Relaxed structures: FeGaI6

Hydrostatic pressure was applied to FeGaI6. The atoms and the lattice relaxed at each pressure.

FeGaI6 (Cm), spin-polarized, unstable to distortion according to a learned potential, relaxed in rev-vdW-DF2 (VASP):
{"group": "Cm", "cell": {"a": 13.303, "b": 8.062, "c": 7.433, "beta": 122.39}, "sites": [["Fe", "2a", 0.4977, 0.5, 0.977], ["Ga", "2a", 0.2054, 0.5, 0.8752], ["I", "2a", 0.0236, 0.5, 0.5014], ["I", "2a", 0.0317, 0, 0.6796], ["I", "2a", 0.1678, 0.5, 0.1737], ["I", "2a", 0.1828, 0, 0.3347], ["I", "4b", 0.3536, 0.2521, 0.9284]]}

FeGaI6 (Cm), spin-polarized, unstable to distortion according to a learned potential, relaxed in r2SCAN+D3(BJ) (VASP):
{"group": "Cm", "cell": {"a": 13.46, "b": 8.105, "c": 7.624, "beta": 123.15}, "sites": [["Fe", "2a", 0.4987, 0.5, 0.9847], ["Ga", "2a", 0.2041, 0.5, 0.8666], ["I", "2a", 0.0291, 0.5, 0.4974], ["I", "2a", 0.034, 0, 0.6981], ["I", "2a", 0.1659, 0.5, 0.1521], ["I", "2a", 0.1794, 0, 0.3417], ["I", "4b", 0.3524, 0.2556, 0.9288]]}

FeGaI6 (Cm), at 0.5 GPa, spin-polarized, relaxed in HSE06+D3 (VASP):
{"group": "Cm", "cell": {"a": 13.378, "b": 8.15, "c": 7.543, "beta": 123.0}, "sites": [["Fe", "2a", 0.4993, 0.5, 0.9815], ["Ga", "2a", 0.2036, 0.5, 0.8702], ["I", "2a", 0.0271, 0.5, 0.5004], ["I", "2a", 0.0317, 0, 0.6888], ["I", "2a", 0.1678, 0.5, 0.1611], ["I", "2a", 0.1821, 0, 0.3386], ["I", "4b", 0.3522, 0.2579, 0.9289]]}

FeGaI6 (Cm), at 0.5 GPa, spin-polarized, relaxed in rev-vdW-DF2 (VASP):
{"group": "Cm", "cell": {"a": 13.083, "b": 7.956, "c": 7.141, "beta": 121.3}, "sites": [["Fe", "2a", 0.4966, 0.5, 0.9653], ["Ga", "2a", 0.2079, 0.5, 0.8878], ["I", "2a", 0.0179, 0.5, 0.5158], ["I", "2a", 0.0287, 0, 0.653], ["I", "2a", 0.1704, 0.5, 0.2], ["I", "2a", 0.187, 0, 0.322], ["I", "4b", 0.3538, 0.2488, 0.9272]]}

FeGaI6 (Cm), at 0.5 GPa, spin-polarized, relaxed in r2SCAN+D3(BJ) (VASP):
{"group": "Cm", "cell": {"a": 13.245, "b": 7.971, "c": 7.387, "beta": 122.58}, "sites": [["Fe", "2a", 0.4988, 0.5, 0.9789], ["Ga", "2a", 0.2047, 0.5, 0.8729], ["I", "2a", 0.0235, 0.5, 0.5013], ["I", "2a", 0.0322, 0, 0.6804], ["I", "2a", 0.1681, 0.5, 0.1703], ["I", "2a", 0.1841, 0, 0.3387], ["I", "4b", 0.3524, 0.2519, 0.9279]]}

FeGaI6 (Cm), at 1 GPa, spin-polarized, relaxed in HSE06+D3 (VASP):
{"group": "Cm", "cell": {"a": 13.191, "b": 7.997, "c": 7.342, "beta": 122.51}, "sites": [["Fe", "2a", 0.4995, 0.5, 0.9772], ["Ga", "2a", 0.2041, 0.5, 0.8751], ["I", "2a", 0.0227, 0.5, 0.5026], ["I", "2a", 0.0309, 0, 0.6751], ["I", "2a", 0.1688, 0.5, 0.175], ["I", "2a", 0.1857, 0, 0.3373], ["I", "4b", 0.3523, 0.2536, 0.928]]}

FeGaI6 (Cm), at 1 GPa, spin-polarized, relaxed in rev-vdW-DF2 (VASP):
{"group": "Cm", "cell": {"a": 12.765, "b": 7.906, "c": 6.814, "beta": 119.08}, "sites": [["Fe", "2a", 0.4934, 0.5, 0.9384], ["Ga", "2a", 0.2126, 0.5, 0.9156], ["I", "2a", 0.0131, 0.5, 0.5564], ["I", "2a", 0.0238, 0, 0.6077], ["I", "2a", 0.1734, 0.5, 0.2441], ["I", "2a", 0.1912, 0, 0.2828], ["I", "4b", 0.3543, 0.2473, 0.9267]]}

FeGaI6 (Cm), at 1 GPa, spin-polarized, relaxed in r2SCAN+D3(BJ) (VASP):
{"group": "Cm", "cell": {"a": 13.045, "b": 7.917, "c": 7.104, "beta": 121.38}, "sites": [["Fe", "2a", 0.4971, 0.5, 0.966], ["Ga", "2a", 0.2077, 0.5, 0.8868], ["I", "2a", 0.0189, 0.5, 0.5183], ["I", "2a", 0.0289, 0, 0.6533], ["I", "2a", 0.171, 0.5, 0.1972], ["I", "2a", 0.1876, 0, 0.3227], ["I", "4b", 0.3525, 0.25, 0.927]]}

FeGaI6 (Cm), at 2 GPa, spin-polarized, relaxed in HSE06+D3 (VASP):
{"group": "Cm", "cell": {"a": 12.911, "b": 7.834, "c": 6.991, "beta": 121.27}, "sites": [["Fe", "2a", 0.4981, 0.5, 0.9636], ["Ga", "2a", 0.2067, 0.5, 0.8896], ["I", "2a", 0.0161, 0.5, 0.5184], ["I", "2a", 0.0288, 0, 0.6453], ["I", "2a", 0.171, 0.5, 0.2051], ["I", "2a", 0.1907, 0, 0.3229], ["I", "4b", 0.3523, 0.2488, 0.9267]]}

FeGaI6 (Cm), at 2 GPa, spin-polarized, relaxed in rev-vdW-DF2 (VASP):
{"group": "Cm", "cell": {"a": 12.486, "b": 7.743, "c": 6.597, "beta": 118.26}, "sites": [["Fe", "2a", 0.49, 0.5, 0.9118], ["Ga", "2a", 0.2165, 0.5, 0.9415], ["I", "2a", 0.0092, 0.5, 0.5863], ["I", "2a", 0.0222, 0, 0.5719], ["I", "2a", 0.1746, 0.5, 0.2795], ["I", "2a", 0.1942, 0, 0.2533], ["I", "4b", 0.3547, 0.244, 0.9271]]}

FeGaI6 (Cm), at 2 GPa, spin-polarized, relaxed in r2SCAN+D3(BJ) (VASP):
{"group": "Cm", "cell": {"a": 12.61, "b": 7.826, "c": 6.67, "beta": 118.62}, "sites": [["Fe", "2a", 0.4921, 0.5, 0.9262], ["Ga", "2a", 0.2139, 0.5, 0.9268], ["I", "2a", 0.0123, 0.5, 0.5746], ["I", "2a", 0.0239, 0, 0.5913], ["I", "2a", 0.1754, 0.5, 0.2594], ["I", "2a", 0.1928, 0, 0.2672], ["I", "4b", 0.3529, 0.2479, 0.9264]]}
